Relaxed structures: Al4S3Se3

In Al4S3Se3, every Al atom was replaced by Ga or Sb. Each began in the structure of Al4S3Se3, and the atoms and the lattice relaxed within its symmetry.

Ga4S3Se3 (P2/m), held on the lattice of Al4S3Se3, relaxed in PBE+D3(BJ) (GPAW):
{"group": "P2/m", "cell": {"a": 6.163, "b": 3.56, "c": 9.016, "beta": 90.67}, "sites": [["Ga", "2m", 0.3408, 0, 0.1872], ["Ga", "2n", 0.1693, 0.5, 0.803], ["S", "1e", 0.5, 0.5, 0], ["S", "2m", 0.3334, 0, 0.6773], ["Se", "1a", 0, 0, 0], ["Se", "2n", 0.1748, 0.5, 0.3386]]}
